Relaxed structures: Hf2CN

In Hf2CN, one N atom in 8 was replaced by O, P or S. All runs used one cell of 32 atoms, in which the atoms and the lattice relaxed.

O substituting for N in Hf2CN (I41/amd), 1 in 8, relaxed in r2SCAN:
{"group": "I-42m", "cell": {"a": 6.473, "c": 18.429}, "sites": [["C", "4c", 0, 0.5, 0], ["C", "4e", 0, 0, 0.2498], ["C", "8i", 0.249, 0.249, 0.1246], ["Hf", "4e", 0, 0, 0.13], ["Hf", "4e", 0, 0, 0.372], ["Hf", "8h", 0, 0.5, 0.123], ["Hf", "8i", 0.2438, 0.2438, 0.5018], ["Hf", "8i", 0.2497, 0.2497, 0.7484], ["N", "2b", 0, 0, 0.5], ["N", "4d", 0, 0.5, 0.25], ["N", "8i", 0.2487, 0.2487, 0.8752], ["O", "2a", 0, 0, 0]]}

O substituting for N in Hf2CN (I41/amd), 1 in 8, relaxed in PBEsol:
{"group": "I-42m", "cell": {"a": 6.435, "c": 18.306}, "sites": [["C", "4c", 0, 0.5, 0], ["C", "4e", 0, 0, 0.2498], ["C", "8i", 0.249, 0.249, 0.1246], ["Hf", "4e", 0, 0, 0.1294], ["Hf", "4e", 0, 0, 0.3725], ["Hf", "8h", 0, 0.5, 0.1235], ["Hf", "8i", 0.2442, 0.2442, 0.5013], ["Hf", "8i", 0.2498, 0.2498, 0.7488], ["N", "2b", 0, 0, 0.5], ["N", "4d", 0, 0.5, 0.25], ["N", "8i", 0.2488, 0.2488, 0.8752], ["O", "2a", 0, 0, 0]]}

P substituting for N in Hf2CN (I41/amd), 1 in 8, relaxed in r2SCAN:
{"group": "I-42m", "cell": {"a": 6.54, "c": 18.619}, "sites": [["C", "4c", 0, 0.5, 0], ["C", "4e", 0, 0, 0.2514], ["C", "8i", 0.2485, 0.2485, 0.6261], ["Hf", "4e", 0, 0, 0.1327], ["Hf", "4e", 0, 0, 0.3711], ["Hf", "8h", 0, 0.5, 0.1238], ["Hf", "8i", 0.2385, 0.2385, 0.5025], ["Hf", "8i", 0.2499, 0.2499, 0.7484], ["N", "2b", 0, 0, 0.5], ["N", "4d", 0, 0.5, 0.25], ["N", "8i", 0.2487, 0.2487, 0.3732], ["P", "2a", 0, 0, 0]]}

P substituting for N in Hf2CN (I41/amd), 1 in 8, relaxed in PBEsol:
{"group": "I-42m", "cell": {"a": 6.501, "c": 18.488}, "sites": [["C", "4c", 0, 0.5, 0], ["C", "4e", 0, 0, 0.2516], ["C", "8i", 0.2487, 0.2487, 0.6259], ["Hf", "4e", 0, 0, 0.1326], ["Hf", "4e", 0, 0, 0.3718], ["Hf", "8h", 0, 0.5, 0.1242], ["Hf", "8i", 0.2383, 0.2383, 0.5019], ["Hf", "8i", 0.2499, 0.2499, 0.7488], ["N", "2b", 0, 0, 0.5], ["N", "4d", 0, 0.5, 0.25], ["N", "8i", 0.2489, 0.2489, 0.3735], ["P", "2a", 0, 0, 0]]}

S substituting for N in Hf2CN (I41/amd), 1 in 8, relaxed in r2SCAN:
{"group": "I-42m", "cell": {"a": 6.532, "c": 18.604}, "sites": [["C", "4c", 0, 0.5, 0], ["C", "4e", 0, 0, 0.2515], ["C", "8i", 0.2496, 0.2496, 0.6256], ["Hf", "4e", 0, 0, 0.1342], ["Hf", "4e", 0, 0, 0.3708], ["Hf", "8h", 0, 0.5, 0.1234], ["Hf", "8i", 0.2357, 0.2357, 0.5028], ["Hf", "8i", 0.2496, 0.2496, 0.7483], ["N", "2b", 0, 0, 0.5], ["N", "4d", 0, 0.5, 0.25], ["N", "8i", 0.2497, 0.2497, 0.8738], ["S", "2a", 0, 0, 0]]}

S substituting for N in Hf2CN (I41/amd), 1 in 8, relaxed in PBEsol:
{"group": "I-42m", "cell": {"a": 6.493, "c": 18.471}, "sites": [["C", "4c", 0, 0.5, 0], ["C", "4e", 0, 0, 0.2516], ["C", "8i", 0.2497, 0.2497, 0.6254], ["Hf", "4e", 0, 0, 0.1338], ["Hf", "4e", 0, 0, 0.3715], ["Hf", "8h", 0, 0.5, 0.1239], ["Hf", "8i", 0.2361, 0.2361, 0.5022], ["Hf", "8i", 0.2498, 0.2498, 0.7487], ["N", "2b", 0, 0, 0.5], ["N", "4d", 0, 0.5, 0.25], ["N", "8i", 0.2497, 0.2497, 0.8741], ["S", "2a", 0, 0, 0]]}
